Relaxed structures from a DFT study of Sn on As's site in GaAs (F-43m)

They can include metastable forms, forms that only their symmetry keeps from distorting, and reference structures, such as a clean host or a free molecule. Many lattices were held, and may come from another functional.

A supercell with the defect (31 As, 32 Ga and 1 Sn atoms, charge -1), relaxed in r2SCAN:
64
Lattice="0 11.3437 0 -11.3437 0 0 0 0 11.3437" pbc="T T T"
Ga -5.679 -0.001 0
Ga -2.83 2.836 0
Ga -5.66 5.684 0.005
Ga -0.001 5.665 0
Ga -8.508 8.514 0
Ga -2.849 8.495 0.005
Sn -9.925 1.418 1.418
As -4.253 1.419 1.417
As -7.064 4.28 1.406
As -1.443 4.28 1.429
As -9.925 7.09 1.417
As -4.253 7.09 1.417
As -7.064 9.901 1.429
As -1.443 9.901 1.406
Ga -2.83 -0.001 2.837
Ga -5.679 2.836 2.837
Ga -8.508 5.665 2.837
Ga -2.849 5.684 2.831
Ga -5.66 8.495 2.831
Ga -0.001 8.514 2.837
Ga -0.041 2.875 2.876
Ga -8.468 11.303 2.877
As -7.064 1.407 4.279
As -1.443 1.43 4.279
As -9.937 4.28 4.279
As -4.253 4.255 4.254
As -7.089 7.091 4.254
As -1.418 7.09 4.254
As -9.914 9.901 4.279
As -4.254 9.926 4.254
Ga -5.66 0.004 5.685
Ga -0.001 -0.001 5.666
Ga -8.508 2.836 5.666
Ga -2.849 2.83 5.685
Ga -11.339 5.684 5.685
Ga -5.675 5.669 5.67
Ga -8.513 8.495 5.685
Ga -2.834 8.51 5.67
As -9.925 1.419 7.089
As -4.253 1.418 7.089
As -7.089 4.255 7.09
As -1.418 4.255 7.089
As -9.925 7.09 7.089
As -4.253 7.09 7.089
As -7.089 9.926 7.089
As -1.418 9.926 7.09
Ga -8.508 -0.001 8.515
Ga -2.849 0.004 8.496
Ga -5.66 2.83 8.496
Ga -0.001 2.836 8.515
Ga -8.513 5.684 8.496
Ga -2.834 5.669 8.511
Ga -11.339 8.495 8.496
Ga -5.675 8.51 8.511
As -7.064 1.43 9.9
As -1.443 1.407 9.9
As -9.913 4.28 9.9
As -4.254 4.255 9.925
As -7.089 7.09 9.925
As -1.418 7.091 9.925
As -9.937 9.901 9.9
As -4.253 9.926 9.925
Ga -8.468 2.875 11.304
Ga -0.041 11.303 11.304

A supercell with the defect (107 As, 108 Ga and 1 Sn atoms, charge -1), relaxed in r2SCAN:
216
Lattice="0 17.0155 0 -17.0155 0 0 0 0 17.0155" pbc="T T T"
Ga -11.354 -0.001 0
Ga -5.668 0 -0.001
Ga -8.512 2.836 0
Ga -2.826 2.836 0
Ga -11.324 5.692 0.008
Ga -0.001 5.662 0
Ga -14.18 8.504 0
Ga -8.502 8.514 0
Ga -5.678 11.337 -0.001
Ga 0 11.348 -0.001
Ga -14.179 14.189 0
Ga -2.856 14.159 0.007
Sn -15.6 1.416 1.42
As -9.93 1.417 1.419
As -4.251 1.418 1.418
As -12.733 4.283 1.406
As -7.091 4.254 1.418
As -1.45 4.285 1.431
As -15.598 7.086 1.419
As -9.909 7.106 1.421
As -4.273 7.108 1.415
As -12.762 9.925 1.418
As -7.09 9.925 1.418
As -1.418 9.926 1.418
As -9.908 12.743 1.415
As -4.271 12.745 1.42
As -15.597 12.764 1.418
As -12.73 15.565 1.431
As -7.09 15.597 1.418
As -1.447 15.569 1.403
Ga -8.511 0 2.836
Ga -2.824 0.002 2.834
Ga -11.354 2.836 2.836
Ga -5.668 2.837 2.836
Ga -14.18 5.662 2.836
Ga -8.506 5.673 2.838
Ga -2.858 5.695 2.829
Ga -11.343 8.509 2.838
Ga -5.679 8.515 2.838
Ga 0 8.505 2.836
Ga -14.179 11.348 2.836
Ga -8.5 11.337 2.838
Ga -2.836 11.343 2.837
Ga -17.014 14.192 2.834
Ga -11.321 14.158 2.829
Ga -5.672 14.18 2.837
Ga -0.043 2.883 2.879
Ga -14.132 16.973 2.879
As -12.73 1.405 4.286
As -7.09 1.418 4.254
As -1.447 1.433 4.283
As -15.611 4.285 4.286
As -9.925 4.253 4.254
As -4.256 4.258 4.258
As -12.763 7.09 4.254
As -7.09 7.092 4.257
As -1.422 7.092 4.258
As -15.597 9.926 4.254
As -9.924 9.926 4.257
As -4.255 9.926 4.256
As -12.758 12.76 4.258
As -7.089 12.76 4.256
As -1.416 12.763 4.252
As -15.583 15.569 4.283
As -9.924 15.594 4.258
As -4.253 15.6 4.252
Ga -17.014 0.002 5.66
Ga -11.321 0.007 5.694
Ga -5.672 -0.002 5.672
Ga -14.18 2.836 5.662
Ga -8.506 2.838 5.673
Ga -2.856 2.829 5.692
Ga -17.008 5.695 5.694
Ga -11.345 5.671 5.671
Ga -5.672 5.672 5.672
Ga -14.177 8.51 5.673
Ga -8.508 8.507 5.673
Ga -2.836 8.509 5.672
Ga -11.343 11.344 5.672
Ga -5.671 11.345 5.673
Ga -0.002 11.343 5.672
Ga -14.187 14.159 5.692
Ga -8.507 14.18 5.672
Ga -2.834 14.182 5.669
As -15.597 1.418 7.087
As -9.908 1.421 7.108
As -4.271 1.416 7.107
As -12.763 4.253 7.091
As -7.089 4.257 7.092
As -1.422 4.258 7.092
As -15.595 7.108 7.108
As -9.926 7.09 7.09
As -4.255 7.091 7.09
As -12.759 9.926 7.092
As -7.09 9.926 7.091
As -1.42 9.926 7.091
As -15.6 12.745 7.107
As -9.925 12.761 7.09
As -4.253 12.763 7.089
As -12.758 15.594 7.092
As -7.089 15.595 7.091
As -1.416 15.6 7.089
Ga -14.179 0 8.504
Ga -8.5 -0.002 8.514
Ga -2.836 -0.002 8.508
Ga -11.343 2.838 8.51
Ga -5.678 2.837 8.514
Ga 0 2.837 8.504
Ga -14.177 5.673 8.51
Ga -8.508 5.673 8.507
Ga -2.836 5.672 8.508
Ga -11.343 8.507 8.507
Ga -5.672 8.508 8.507
Ga -0.002 8.515 8.514
Ga -14.179 11.337 8.514
Ga -8.508 11.344 8.507
Ga -2.837 11.345 8.506
Ga -11.343 14.179 8.508
Ga -5.671 14.179 8.506
Ga -0.002 14.18 8.508
As -12.762 1.418 9.926
As -7.09 1.418 9.926
As -1.418 1.418 9.926
As -15.598 4.254 9.926
As -9.924 4.256 9.927
As -4.256 4.257 9.925
As -12.759 7.091 9.927
As -7.09 7.09 9.926
As -1.421 7.092 9.926
As -15.597 9.925 9.926
As -9.925 9.925 9.926
As -4.255 9.926 9.925
As -12.759 12.759 9.925
As -7.09 12.761 9.925
As -1.42 12.76 9.925
As -15.597 15.597 9.926
As -9.924 15.594 9.926
As -4.255 15.595 9.925
Ga -5.679 -0.002 11.336
Ga 0 0 11.347
Ga -14.18 2.836 11.348
Ga -8.502 2.836 11.337
Ga -2.837 2.838 11.342
Ga -11.344 5.671 11.344
Ga -5.672 5.673 11.344
Ga -0.002 5.673 11.342
Ga -14.179 8.514 11.337
Ga -8.508 8.507 11.344
Ga -2.837 8.507 11.344
Ga -11.343 11.344 11.344
Ga -5.672 11.344 11.344
Ga -0.002 11.337 11.336
Ga -14.177 14.178 11.342
Ga -8.508 14.178 11.344
Ga -2.836 14.18 11.343
Ga -11.343 17.013 11.342
As -9.909 1.415 12.745
As -4.273 1.421 12.744
As -15.601 7.106 12.745
As -15.595 12.743 12.744
As -15.598 1.417 12.766
As -12.759 4.256 12.761
As -7.091 4.256 12.76
As -1.418 4.253 12.761
As -9.926 7.09 12.762
As -4.254 7.09 12.762
As -12.759 9.924 12.76
As -7.09 9.925 12.761
As -1.421 9.926 12.76
As -9.926 12.761 12.762
As -4.255 12.761 12.761
As -12.763 15.598 12.761
As -7.09 15.594 12.76
As -1.422 15.594 12.759
Ga -14.18 -0.001 14.19
Ga -2.858 0.007 14.157
Ga -11.324 2.828 14.159
Ga -5.674 2.838 14.179
Ga -0.001 2.836 14.19
Ga -14.188 5.692 14.159
Ga -8.508 5.671 14.18
Ga -2.835 5.671 14.18
Ga -11.344 8.507 14.18
Ga -5.672 8.507 14.179
Ga -0.002 8.509 14.178
Ga -14.177 11.341 14.179
Ga -8.508 11.344 14.179
Ga -2.836 11.344 14.179
Ga -17.008 14.158 14.157
Ga -11.345 14.18 14.18
Ga -5.672 14.179 14.179
Ga -8.506 17.013 14.178
As -12.733 1.43 15.569
As -7.091 1.418 15.598
As -1.45 1.405 15.566
As -15.586 4.283 15.569
As -9.925 4.256 15.595
As -4.255 4.253 15.598
As -12.759 7.09 15.595
As -7.091 7.091 15.595
As -1.418 7.09 15.598
As -15.598 9.925 15.598
As -9.924 9.924 15.595
As -4.256 9.926 15.595
As -12.763 12.76 15.598
As -7.089 12.759 15.595
As -1.422 12.76 15.594
As -15.611 15.565 15.566
As -9.925 15.598 15.598
As -4.256 15.594 15.594
Ga -14.137 2.879 16.973
Ga -5.674 5.673 17.013
Ga -2.837 8.51 17.013
Ga -11.343 11.341 17.013
Ga -8.506 14.178 17.013
Ga -0.043 16.973 16.968

A supercell with the defect (31 As, 32 Ga and 1 Sn atoms, charge -1), relaxed in HSE06 with r2SCAN's correction to the forces for the k-mesh:
64
Lattice="0 11.3332 0 -11.3332 0 0 0 0 11.3332" pbc="T T T"
Ga -5.674 0 0.001
Ga -2.826 2.833 0
Ga -5.654 5.679 0.004
Ga 0 5.66 0.001
Ga -8.5 8.507 0
Ga -2.846 8.487 0.004
Sn -9.916 1.417 1.416
As -4.249 1.417 1.416
As -7.057 4.276 1.405
As -1.441 4.276 1.428
As -9.916 7.084 1.416
As -4.25 7.084 1.417
As -7.058 9.892 1.428
As -1.442 9.891 1.405
Ga -2.827 0 2.834
Ga -5.674 2.833 2.833
Ga -8.5 5.66 2.833
Ga -2.846 5.678 2.829
Ga -5.655 8.487 2.829
Ga 0 8.506 2.834
Ga -0.041 2.874 2.875
Ga -8.459 11.292 2.875
As -7.058 1.405 4.275
As -1.442 1.428 4.276
As -9.928 4.276 4.275
As -4.25 4.251 4.25
As -7.083 7.084 4.25
As -1.417 7.083 4.25
As -9.905 9.891 4.276
As -4.25 9.916 4.25
Ga -5.655 0.004 5.679
Ga 0 0 5.66
Ga -8.5 2.833 5.66
Ga -2.846 2.829 5.679
Ga -11.329 5.678 5.679
Ga -5.669 5.664 5.665
Ga -8.504 8.487 5.679
Ga -2.831 8.502 5.665
As -9.916 1.417 7.083
As -4.25 1.417 7.083
As -7.083 4.251 7.083
As -1.417 4.251 7.083
As -9.917 7.084 7.083
As -4.25 7.083 7.083
As -7.083 9.916 7.083
As -1.417 9.916 7.083
Ga -8.5 0 8.507
Ga -2.846 0.004 8.488
Ga -5.654 2.829 8.488
Ga 0 2.833 8.507
Ga -8.504 5.679 8.488
Ga -2.831 5.664 8.502
Ga -11.329 8.487 8.488
Ga -5.669 8.502 8.502
As -7.057 1.428 9.89
As -1.441 1.405 9.891
As -9.905 4.276 9.89
As -4.25 4.251 9.916
As -7.083 7.084 9.916
As -1.417 7.084 9.916
As -9.928 9.892 9.891
As -4.25 9.917 9.916
Ga -8.459 2.874 11.292
Ga -0.042 11.292 11.293

A supercell with the defect (31 As, 32 Ga and 1 Sn atoms, charge -1), relaxed in PBEsol with r2SCAN's correction to the forces for the k-mesh:
64
Lattice="0 11.3667 0 -11.3667 0 0 0 0 11.3667" pbc="T T T"
Ga -5.691 -0.001 0
Ga -2.835 2.841 0.001
Ga -5.672 5.695 0.005
Ga -0.001 5.676 0
Ga -8.526 8.532 0.001
Ga -2.854 8.512 0.005
Sn -9.946 1.421 1.421
As -4.263 1.421 1.421
As -7.08 4.286 1.409
As -1.445 4.287 1.433
As -9.946 7.104 1.421
As -4.262 7.104 1.42
As -7.08 9.922 1.433
As -1.444 9.923 1.408
Ga -2.834 0 2.841
Ga -5.691 2.841 2.842
Ga -8.525 5.676 2.842
Ga -2.855 5.696 2.838
Ga -5.671 8.512 2.838
Ga 0 8.533 2.841
Ga -0.039 2.881 2.881
Ga -8.485 11.327 2.881
As -7.08 1.409 4.287
As -1.444 1.434 4.285
As -9.958 4.287 4.287
As -4.262 4.263 4.262
As -7.104 7.105 4.262
As -1.42 7.105 4.262
As -9.933 9.923 4.286
As -4.262 9.947 4.262
Ga -5.671 0.004 5.696
Ga 0 0 5.676
Ga -8.526 2.841 5.677
Ga -2.854 2.836 5.696
Ga -11.363 5.696 5.696
Ga -5.686 5.681 5.682
Ga -8.53 8.512 5.696
Ga -2.839 8.527 5.681
As -9.946 1.421 7.104
As -4.262 1.421 7.104
As -7.104 4.263 7.104
As -1.421 4.263 7.103
As -9.945 7.104 7.104
As -4.262 7.105 7.104
As -7.104 9.946 7.103
As -1.42 9.947 7.103
Ga -8.525 -0.001 8.533
Ga -2.854 0.004 8.512
Ga -5.672 2.837 8.514
Ga -0.001 2.841 8.533
Ga -8.53 5.695 8.514
Ga -2.84 5.681 8.528
Ga -11.363 8.512 8.512
Ga -5.686 8.527 8.528
As -7.08 1.433 9.922
As -1.445 1.409 9.921
As -9.934 4.286 9.922
As -4.263 4.263 9.946
As -7.104 7.104 9.946
As -1.421 7.105 9.945
As -9.958 9.922 9.921
As -4.262 9.946 9.945
Ga -8.487 2.88 11.328
Ga -0.039 11.328 11.327
